Relaxed structures: SiO2

In SiO2 at 8 GPa, every Si atom was replaced by V, Ge or Zr. Each began in the structure of SiO2, and the atoms and the lattice relaxed at 8 GPa within its symmetry.

VO2 (Pa-3), at 8 GPa, spin-polarized, relaxed in PBE (VASP):
{"group": "Pa-3", "cell": {"a": 4.754}, "sites": [["O", "8c", 0.1542, 0.6542, 0.8458], ["V", "4a", 0, 0, 0]]}

GeO2 (Pa-3), at 8 GPa, relaxed in PBE (VASP):
{"group": "Pa-3", "cell": {"a": 4.716}, "sites": [["Ge", "4a", 0, 0, 0], ["O", "8c", 0.1562, 0.6562, 0.8438]]}

ZrO2 (Pa-3), at 8 GPa, relaxed in PBE (VASP):
{"group": "Pa-3", "cell": {"a": 5.168}, "sites": [["O", "8c", 0.1778, 0.6778, 0.8222], ["Zr", "4a", 0, 0, 0]]}
